Relaxed structures: Ca2NH

Films of Ca2NH were cut with (001) or (110) faces. Each has the bulk's composition, and bare surfaces. The in-plane lattice was held at the bulk's, and all atoms relaxed.

Ca2NH (Fd-3m), relaxed in HSE06:
{"group": "Fd-3m", "origin": 2, "cell": {"a": 10.075}, "sites": [["Ca", "32e", 0.0124, 0.0124, 0.2376], ["H", "16d", 0, 0, 0.5], ["N", "16c", 0, 0, 0]]}

Ca2NH (Fd-3m), relaxed in r2SCAN+D3(BJ):
{"group": "Fd-3m", "origin": 2, "cell": {"a": 9.995}, "sites": [["Ca", "32e", 0.0115, 0.0115, 0.2385], ["H", "16d", 0, 0, 0.5], ["N", "16c", 0, 0, 0]]}

The (001) surface of Ca2NH (Fd-3m), 12.5 Å film, relaxed in HSE06:
40
Lattice="7.1235 0 0 0 7.1235 0 0 0 23.2094" pbc="T T F"
Ca 3.562 2.03 6.513
Ca 3.562 5.093 6.513
H 1.914 0 6.599
H 5.21 0 6.599
Ca 0 2.001 6.7
N 1.831 3.562 6.684
N 5.293 3.562 6.684
Ca 0 5.122 6.7
Ca 1.605 3.562 9.009
Ca 5.518 3.562 9.009
N 0 1.774 9.08
H 3.562 1.783 9.08
N 0 5.35 9.08
H 3.562 5.341 9.08
Ca 1.609 0 9.191
Ca 5.515 0 9.191
Ca 0 1.591 11.474
Ca 0 5.533 11.474
N 1.781 0 11.605
N 5.343 0 11.605
H 1.781 3.562 11.605
H 5.343 3.562 11.605
Ca 3.562 1.591 11.736
Ca 3.562 5.533 11.736
Ca 1.953 0 14.018
Ca 5.171 0 14.018
H 0 1.783 14.13
N 3.562 1.774 14.129
H 0 5.341 14.13
N 3.562 5.35 14.129
Ca 1.957 3.562 14.2
Ca 5.167 3.562 14.2
Ca 3.562 2.001 16.509
N 1.731 3.562 16.526
N 5.393 3.562 16.526
Ca 3.562 5.122 16.509
H 1.648 0 16.61
H 5.476 0 16.61
Ca 0 2.03 16.697
Ca 0 5.093 16.697

The (001) surface of Ca2NH (Fd-3m), 12.5 Å film, relaxed in PBEsol:
40
Lattice="7.0552 0 0 0 7.0552 0 0 0 23.2094" pbc="T T F"
Ca 3.528 1.998 6.563
Ca 3.528 5.057 6.563
H 1.882 0 6.654
H 5.174 0 6.654
Ca 0 1.969 6.744
N 1.814 3.528 6.74
N 5.242 3.528 6.74
Ca 0 5.086 6.744
Ca 1.603 3.528 9.042
Ca 5.452 3.528 9.042
N 0 1.756 9.104
H 3.528 1.763 9.091
N 0 5.299 9.104
H 3.528 5.292 9.091
Ca 1.605 0 9.206
Ca 5.45 0 9.206
Ca 0 1.588 11.482
Ca 0 5.467 11.482
N 1.764 0 11.605
N 5.291 0 11.605
H 1.764 3.528 11.605
H 5.291 3.528 11.605
Ca 3.528 1.588 11.728
Ca 3.528 5.467 11.728
Ca 1.922 0 14.004
Ca 5.133 0 14.004
H 0 1.763 14.118
N 3.528 1.756 14.105
H 0 5.292 14.118
N 3.528 5.299 14.105
Ca 1.925 3.528 14.167
Ca 5.131 3.528 14.167
Ca 3.528 1.969 16.466
N 1.714 3.528 16.469
N 5.341 3.528 16.469
Ca 3.528 5.086 16.466
H 1.646 0 16.555
H 5.409 0 16.555
Ca 0 1.998 16.646
Ca 0 5.057 16.646

The (001) surface of Ca2NH (Fd-3m), 12.5 Å film, relaxed in r2SCAN:
40
Lattice="7.1143 0 0 0 7.1143 0 0 0 23.2094" pbc="T T F"
Ca 3.557 2.02 6.518
Ca 3.557 5.094 6.518
H 1.901 0 6.608
H 5.213 0 6.608
Ca 0 1.991 6.702
N 1.828 3.557 6.697
N 5.286 3.557 6.697
Ca 0 5.123 6.702
Ca 1.609 3.557 9.016
Ca 5.505 3.557 9.016
N 0 1.771 9.084
H 3.557 1.779 9.077
N 0 5.343 9.084
H 3.557 5.335 9.077
Ca 1.612 0 9.191
Ca 5.502 0 9.191
Ca 0 1.595 11.478
Ca 0 5.519 11.478
N 1.779 0 11.605
N 5.336 0 11.605
H 1.779 3.557 11.605
H 5.336 3.557 11.605
Ca 3.557 1.595 11.732
Ca 3.557 5.519 11.732
Ca 1.945 0 14.019
Ca 5.169 0 14.019
H 0 1.779 14.132
N 3.557 1.771 14.125
H 0 5.335 14.132
N 3.557 5.343 14.125
Ca 1.948 3.557 14.193
Ca 5.166 3.557 14.193
Ca 3.557 1.991 16.507
N 1.729 3.557 16.513
N 5.385 3.557 16.513
Ca 3.557 5.123 16.507
H 1.656 0 16.601
H 5.458 0 16.601
Ca 0 2.02 16.691
Ca 0 5.094 16.691

The (001) surface of Ca2NH (Fd-3m), 12.5 Å film, relaxed in r2SCAN+D3(BJ):
40
Lattice="7.0674 0 0 0 7.0674 0 0 0 23.2094" pbc="T T F"
Ca 3.534 1.998 6.531
Ca 3.534 5.07 6.531
H 1.886 0 6.624
H 5.182 0 6.624
Ca 0 1.97 6.717
N 1.816 3.534 6.711
N 5.251 3.534 6.711
Ca 0 5.097 6.717
Ca 1.606 3.534 9.028
Ca 5.461 3.534 9.028
N 0 1.76 9.096
H 3.534 1.767 9.089
N 0 5.307 9.096
H 3.534 5.3 9.089
Ca 1.609 0 9.201
Ca 5.458 0 9.201
Ca 0 1.593 11.481
Ca 0 5.474 11.481
N 1.767 0 11.605
N 5.301 0 11.605
H 1.767 3.534 11.605
H 5.301 3.534 11.605
Ca 3.534 1.593 11.728
Ca 3.534 5.474 11.728
Ca 1.925 0 14.008
Ca 5.143 0 14.008
H 0 1.767 14.121
N 3.534 1.76 14.114
H 0 5.3 14.121
N 3.534 5.307 14.114
Ca 1.927 3.534 14.181
Ca 5.14 3.534 14.181
Ca 3.534 1.97 16.492
N 1.718 3.534 16.498
N 5.35 3.534 16.498
Ca 3.534 5.097 16.492
H 1.648 0 16.585
H 5.419 0 16.585
Ca 0 1.998 16.679
Ca 0 5.07 16.679

The (110) surface of Ca2NH (Fd-3m), 8.8 Å film, relaxed in HSE06:
40
Lattice="7.1235 0 0 0 10.0741 0 0 0 20.0553" pbc="T T F"
Ca 1.686 3.45 6.623
Ca 5.438 3.45 6.623
H 1.781 6.296 6.555
H 5.343 6.296 6.555
Ca 1.876 9.143 6.623
Ca 5.247 9.143 6.623
N 1.781 1.259 6.821
N 5.343 1.259 6.821
Ca 3.562 1.155 8.188
Ca 0 1.363 8.188
N 0 3.801 8.188
H 3.562 3.793 8.193
H 0 8.8 8.193
N 3.562 8.792 8.188
Ca 0 6.182 8.338
Ca 3.562 6.41 8.338
H 1.781 1.259 10.028
H 5.343 1.259 10.028
Ca 1.593 3.953 10.028
Ca 5.531 3.953 10.028
N 1.781 6.296 10.028
N 5.343 6.296 10.028
Ca 1.969 8.64 10.028
Ca 5.154 8.64 10.028
Ca 0 6.182 11.718
Ca 3.562 6.41 11.718
Ca 3.562 1.155 11.867
Ca 0 1.363 11.867
N 0 3.801 11.868
H 3.562 3.793 11.862
H 0 8.8 11.862
N 3.562 8.792 11.868
N 1.781 1.259 13.234
N 5.343 1.259 13.234
Ca 1.686 3.45 13.433
Ca 5.438 3.45 13.433
Ca 1.876 9.143 13.433
Ca 5.247 9.143 13.433
H 1.781 6.296 13.501
H 5.343 6.296 13.501

The (110) surface of Ca2NH (Fd-3m), 8.8 Å film, relaxed in PBEsol:
40
Lattice="7.0552 0 0 0 9.9776 0 0 0 20.0553" pbc="T T F"
Ca 1.674 3.432 6.643
Ca 5.381 3.432 6.643
H 1.764 6.236 6.599
H 5.291 6.236 6.599
Ca 1.853 9.04 6.643
Ca 5.202 9.04 6.643
N 1.764 1.247 6.856
N 5.291 1.247 6.856
Ca 3.528 1.155 8.222
Ca 0 1.34 8.222
N 0 3.763 8.203
H 3.528 3.75 8.217
H 0 8.722 8.217
N 3.528 8.709 8.203
Ca 0 6.132 8.348
Ca 3.528 6.34 8.348
H 1.764 1.247 10.028
H 5.291 1.247 10.028
Ca 1.589 3.9 10.028
Ca 5.466 3.9 10.028
N 1.764 6.236 10.028
N 5.291 6.236 10.028
Ca 1.939 8.572 10.028
Ca 5.116 8.572 10.028
Ca 0 6.132 11.707
Ca 3.528 6.34 11.707
Ca 3.528 1.155 11.834
Ca 0 1.34 11.834
H 3.528 3.75 11.838
H 0 8.722 11.838
N 0 3.763 11.852
N 3.528 8.709 11.852
N 1.764 1.247 13.199
N 5.291 1.247 13.199
Ca 1.674 3.432 13.412
Ca 5.381 3.432 13.412
Ca 1.853 9.04 13.412
Ca 5.202 9.04 13.412
H 1.764 6.236 13.456
H 5.291 6.236 13.456

The (110) surface of Ca2NH (Fd-3m), 8.8 Å film, relaxed in r2SCAN:
40
Lattice="7.1143 0 0 0 10.0612 0 0 0 20.0553" pbc="T T F"
Ca 1.687 3.453 6.62
Ca 5.427 3.453 6.62
H 1.779 6.288 6.564
H 5.336 6.288 6.564
Ca 1.87 9.123 6.62
Ca 5.245 9.123 6.62
N 1.779 1.258 6.827
N 5.336 1.258 6.827
Ca 3.557 1.157 8.198
Ca 0 1.358 8.198
N 0 3.795 8.191
H 3.557 3.783 8.201
H 0 8.794 8.201
N 3.557 8.782 8.191
Ca 0 6.178 8.337
Ca 3.557 6.398 8.337
H 1.779 1.258 10.028
H 5.336 1.258 10.028
Ca 1.597 3.941 10.028
Ca 5.517 3.941 10.028
N 1.779 6.288 10.028
N 5.336 6.288 10.028
Ca 1.96 8.636 10.028
Ca 5.154 8.636 10.028
Ca 0 6.178 11.718
Ca 3.557 6.398 11.718
Ca 3.557 1.157 11.857
Ca 0 1.358 11.857
N 0 3.795 11.864
H 3.557 3.783 11.854
H 0 8.794 11.854
N 3.557 8.782 11.864
N 1.779 1.258 13.228
N 5.336 1.258 13.228
Ca 1.687 3.453 13.435
Ca 5.427 3.453 13.435
Ca 1.87 9.123 13.435
Ca 5.245 9.123 13.435
H 1.779 6.288 13.491
H 5.336 6.288 13.491

The (110) surface of Ca2NH (Fd-3m), 8.8 Å film, relaxed in r2SCAN+D3(BJ):
40
Lattice="7.0674 0 0 0 9.9948 0 0 0 20.0553" pbc="T T F"
Ca 1.679 3.441 6.622
Ca 5.388 3.441 6.622
H 1.767 6.247 6.563
H 5.301 6.247 6.563
Ca 1.855 9.052 6.622
Ca 5.213 9.052 6.622
N 1.767 1.249 6.829
N 5.301 1.249 6.829
Ca 3.534 1.153 8.207
Ca 0 1.346 8.207
N 0 3.771 8.197
H 3.534 3.759 8.213
H 0 8.735 8.213
N 3.534 8.722 8.197
Ca 0 6.143 8.343
Ca 3.534 6.35 8.343
H 1.767 1.249 10.028
H 5.301 1.249 10.028
Ca 1.592 3.906 10.028
Ca 5.475 3.906 10.028
N 1.767 6.247 10.028
N 5.301 6.247 10.028
Ca 1.941 8.588 10.028
Ca 5.126 8.588 10.028
Ca 0 6.143 11.712
Ca 3.534 6.35 11.712
Ca 3.534 1.153 11.849
Ca 0 1.346 11.849
H 3.534 3.759 11.842
H 0 8.735 11.842
N 0 3.771 11.859
N 3.534 8.722 11.859
N 1.767 1.249 13.227
N 5.301 1.249 13.227
Ca 1.679 3.441 13.434
Ca 5.388 3.441 13.434
Ca 1.855 9.052 13.434
Ca 5.213 9.052 13.434
H 1.767 6.247 13.492
H 5.301 6.247 13.492
